Relaxed structures: Ag3VSe4

In Ag3VSe4, one V atom in 4 was replaced by Ti, Mo or Hf. All runs used one cell of 32 atoms, in which the atoms and the lattice relaxed.

Ag3VSe4 (Pmn21), relaxed in r2SCAN:
{"group": "Pmn2_1", "cell": {"a": 8.1, "b": 7.145, "c": 6.992}, "sites": [["Ag", "2a", 0, 0.1495, 0.9995], ["Ag", "4b", 0.2482, 0.321, 0.4903], ["Se", "2a", 0, 0.1223, 0.6254], ["Se", "2a", 0, 0.8237, 0.1851], ["Se", "4b", 0.2337, 0.6695, 0.6182], ["V", "2a", 0, 0.8217, 0.511]]}

Ag3VSe4 (Pmn21), relaxed in PBEsol:
{"group": "Pmn2_1", "cell": {"a": 7.961, "b": 7.04, "c": 6.92}, "sites": [["Ag", "2a", 0, 0.1469, 0.9969], ["Ag", "4b", 0.2495, 0.6781, 0.9894], ["Se", "2a", 0, 0.1283, 0.6259], ["Se", "2a", 0, 0.8245, 0.1841], ["Se", "4b", 0.2377, 0.6684, 0.6196], ["V", "2a", 0, 0.8229, 0.5129]]}

Ti substituting for V in Ag3VSe4 (Pmn21), 1 in 4, relaxed in r2SCAN:
32
Lattice="0 7.1422 7.0377 0 -7.1641 7.0591 8.0432 -0.0109 7.0484" pbc="T T T"
Se 0 -0.989 2.656
Ti 0 1.281 3.434
Se 0 1.315 5.814
Se 2.13 -2.402 6.206
Se 4.024 0.87 6.182
V 4.019 -1.298 6.943
Ag 0 -1.027 7.026
Ag 2.037 2.334 7.135
Ag 0 6.165 7.109
Ag 1.979 -4.888 7.152
Se 4.01 -1.297 9.216
Se 1.99 -4.769 9.725
Se 0 -0.89 9.662
Se 1.902 2.336 9.739
Se 6.054 2.384 9.715
V 0 1.262 10.465
Ag 4.023 -6.18 10.63
Ag 1.985 -2.311 10.644
Ag 4.02 0.973 10.619
Ag 2.049 4.835 10.648
Ag 6.058 4.842 10.633
Ag 5.994 -2.318 10.659
Se 0 1.248 12.745
Se 2.112 -2.354 13.248
Se 4.019 0.859 13.23
Se 5.931 4.799 13.237
Se 5.913 -2.413 13.255
V 4.024 -1.309 13.991
Ag 6.065 -4.899 14.201
Ag 6.006 2.323 14.184
Se 4.034 -1.308 16.265
Se 6.141 2.325 16.788

Ti substituting for V in Ag3VSe4 (Pmn21), 1 in 4, relaxed in PBEsol:
32
Lattice="0 6.7439 7.0572 0 -6.7635 7.0776 7.681 -0.0098 7.0674" pbc="T T T"
Se 0 -1.203 2.653
Ti 0 1.146 3.133
Se 0 1.187 5.482
Se 1.869 -2.266 6.231
Se 3.845 1.09 6.222
V 3.84 -1.162 6.721
Ag 1.564 -4.72 7.31
Ag 0 -0.615 7.297
Ag 1.57 2.015 7.323
Ag 0 6.128 7.269
Se 3.845 -1.186 8.963
Se 5.626 2.289 9.746
Se 2.055 -4.464 9.756
Se 0 -1.129 9.763
Se 1.968 2.229 9.791
V 0 1.125 10.271
Ag 3.813 -6.166 10.828
Ag 2.288 -2.031 10.834
Ag 5.411 -2.031 10.826
Ag 3.868 0.587 10.818
Ag 2.27 4.723 10.816
Ag 5.393 4.723 10.824
Se 0 1.155 12.524
Se 1.876 -2.28 13.303
Se 5.812 -2.276 13.298
Se 3.836 1.08 13.289
Se 5.805 4.474 13.293
V 3.841 -1.172 13.788
Ag 6.117 -4.73 14.377
Ag 6.111 2.006 14.391
Se 3.836 -1.195 16.031
Se 5.713 2.22 16.858

Mo substituting for V in Ag3VSe4 (Pmn21), 1 in 4, spin-polarized, relaxed in r2SCAN:
32
Lattice="0 7.1722 6.9929 0 -7.1839 7.0049 8.1182 -0.0059 6.9989" pbc="T T T"
Se 0 -0.934 2.591
Mo 0 1.277 3.428
Se 0 1.267 5.784
Se 4.062 0.87 6.135
Se 2.172 -2.376 6.178
V 4.069 -1.286 6.919
Ag 0 -1.112 6.999
Ag 0 6.094 6.957
Ag 2.041 -4.866 7.06
Ag 2.085 2.335 7.069
Se 4.08 -1.28 9.201
Se 0 -0.878 9.611
Se 1.963 -4.796 9.678
Se 1.891 2.359 9.666
Se 6.155 2.382 9.672
V 0 1.269 10.43
Ag 4.103 -6.14 10.524
Ag 2.021 -2.277 10.546
Ag 4.015 1.038 10.518
Ag 6.098 4.901 10.54
Ag 6.094 -2.341 10.577
Ag 2.025 4.837 10.571
Se 0 1.257 12.72
Se 2.164 -2.381 13.149
Se 4.056 0.864 13.134
Se 5.954 4.797 13.143
Se 5.947 -2.381 13.177
V 4.049 -1.292 13.918
Ag 6.077 -4.872 14.059
Ag 6.033 2.329 14.068
Se 4.038 -1.286 16.2
Se 6.227 2.353 16.665

Mo substituting for V in Ag3VSe4 (Pmn21), 1 in 4, spin-polarized, relaxed in PBEsol:
32
Lattice="0 7.061 6.9262 0 -7.0614 6.9266 7.9933 -0.0002 6.9264" pbc="T T T"
Se 0 -0.957 2.574
Mo 0 1.253 3.374
Se 0 1.221 5.715
Se 4.003 0.902 6.049
Se 2.108 -2.337 6.103
V 4.008 -1.251 6.836
Ag 0 6.021 6.913
Ag 2.002 -4.782 6.99
Ag 0 -1.096 6.964
Ag 2.034 2.286 6.989
Se 4.017 -1.238 9.117
Se 0 -0.904 9.524
Se 1.884 2.341 9.545
Se 1.952 -4.694 9.563
Se 6.041 2.367 9.563
V 0 1.25 10.313
Ag 4.046 -6.032 10.409
Ag 3.947 1.029 10.409
Ag 5.976 -2.3 10.473
Ag 2.02 -2.227 10.46
Ag 2.018 4.761 10.473
Ag 5.973 4.834 10.46
Se 0 1.253 12.6
Se 2.095 -2.344 13.018
Se 5.885 -2.337 13.029
Se 3.99 0.902 12.975
Se 5.898 4.717 13.017
V 3.985 -1.251 13.762
Ag 5.991 -4.782 13.916
Ag 5.959 2.286 13.915
Se 3.976 -1.239 16.043
Se 6.109 2.341 16.471

Hf substituting for V in Ag3VSe4 (Pmn21), 1 in 4, relaxed in r2SCAN:
32
Lattice="0 7.1559 7.0376 0 -7.2033 7.0842 8.0816 -0.0237 7.0609" pbc="T T T"
Se 0 -1.117 2.659
Hf 0 1.273 3.453
Se 0 1.319 5.951
Se 2.165 -2.445 6.222
Se 4.054 0.858 6.195
V 4.045 -1.313 6.949
Ag 0 -1.101 6.988
Ag 2.109 2.383 7.132
Ag 0 6.224 7.121
Ag 1.961 -4.941 7.182
Se 4.04 -1.312 9.222
Se 2.089 -4.756 9.747
Se 0 -0.913 9.651
Se 1.896 2.304 9.743
Se 5.992 2.423 9.724
V 0 1.233 10.473
Ag 4.001 0.938 10.646
Ag 6.082 4.897 10.637
Ag 4.08 -6.241 10.67
Ag 5.976 -2.381 10.689
Ag 2 -2.282 10.661
Ag 2.106 4.799 10.666
Se 0 1.232 12.76
Se 5.97 4.822 13.245
Se 5.917 -2.469 13.283
Se 2.112 -2.357 13.268
Se 4.027 0.834 13.256
V 4.036 -1.337 14.01
Ag 6.12 -4.965 14.243
Ag 5.973 2.359 14.193
Se 4.041 -1.336 16.282
Se 6.185 2.28 16.804

Hf substituting for V in Ag3VSe4 (Pmn21), 1 in 4, relaxed in PBEsol:
32
Lattice="0 6.7677 7.0669 0 -6.792 7.0927 7.7256 -0.0121 7.0798" pbc="T T T"
Se 0 -1.332 2.618
Hf 0 1.139 3.086
Se 0 1.224 5.557
Se 1.886 -2.268 6.238
Se 3.877 1.083 6.23
V 3.86 -1.17 6.731
Ag 1.574 -4.73 7.311
Ag 0 -0.631 7.317
Ag 0 6.127 7.27
Ag 1.632 2.027 7.358
Se 3.87 -1.186 8.975
Se 2.161 -4.437 9.735
Se 5.565 2.342 9.722
Se 0 -1.144 9.789
Se 1.965 2.22 9.836
V 0 1.11 10.311
Ag 5.425 -2.039 10.844
Ag 3.892 0.581 10.839
Ag 2.301 4.74 10.831
Ag 5.421 4.772 10.845
Ag 3.834 -6.199 10.851
Ag 2.304 -2.007 10.857
Se 0 1.142 12.567
Se 1.904 -2.294 13.326
Se 5.84 -2.28 13.318
Se 3.849 1.071 13.309
Se 5.821 4.486 13.313
V 3.865 -1.182 13.81
Ag 6.152 -4.742 14.391
Ag 6.094 2.015 14.438
Se 3.855 -1.198 16.054
Se 5.761 2.207 16.916
